Hg3Pb2I2Br2 (Cm)

Hg3Pb2I2Br2 was modelled from Hg3Pb2I4 (C2/m) by replacing 50% of the I by Br in an ordered pattern.

We optimised the atoms and lattice with plane-wave rVV10 in our DFT code, keeping the symmetry. We then ran the hybrid HSE06 (our DFT code) and the hybrid HSE12s+SOC (our DFT code) on the result. For comparison we relaxed it with SCAN+rVV10 (VASP).

Computing times, on virtual CPUs of a shared Intel Xeon server
Method | k-points | One run
rVV10 (our DFT code) | 7×4×7 | 3.8 min on 1 CPU
SCAN+rVV10 (VASP) | 7×4×7 | not given
HSE06 (our DFT code) | 4×2×4 | 1.9 min on 2 CPUs
HSE12s+SOC (our DFT code) | 4×2×4 | 6 min on 8 CPUs
One run is the wall time to compute the 9-atom cell from scratch, at fixed geometry with those k-points, plus any analysis of its bands, orbitals and charges, which differs between methods.

The formation energy's elemental references include the Br2 molecule and the I2 molecule. HSE12s is a refit of the screened hybrid HSE06, with more exact exchange of half the range. SCAN+rVV10 is the meta-GGA SCAN with nonlocal correlation for dispersion forces. SCAN+rVV10 typically makes a semiconductor's gap 0.8 eV too narrow. The geometry comes from the rVV10 functional, which tends to make lattice constants too large, by up to about 3%.

The crystal is monoclinic (Cm). Its primitive cell in POSCAR format:
Hg3Pb2I2Br2
1.0
0 4.6388 0
-1.049 0 8.2275
8.4698 -2.3194 -0.267
Br I Hg Pb
2 2 3 2
Direct
0.1528 0.4914 0.3055
0.3198 0.9016 0.6397
0.8663 0.5291 0.7326
0.6652 0.108 0.3304
0.9879 0.9855 0.9758
0.5209 0.7056 0.0417
0.4845 0.2812 0.969
0.2858 0.2676 0.5716
0.7168 0.73 0.4336

Method | Band gap (eV) | Formation energy (eV/atom) | Volume per atom (Å³)
rVV10 | 0.91 | −0.688 | 35.77
HSE06 | 1.29 | n/a | n/a
HSE12s+SOC | 0.71 | n/a | n/a
SCAN+rVV10 | 1.27 | −0.629 | 34.65

In rVV10 the gap is indirect; the valence edge is mainly Hg s; the conduction edge is mainly Pb p and Hg p. Local-orbital LDA in the program CP2K disagrees on the volume per atom, giving 31.50 Å³.

At 0 K, rVV10 finds no imaginary vibration at the zone centre.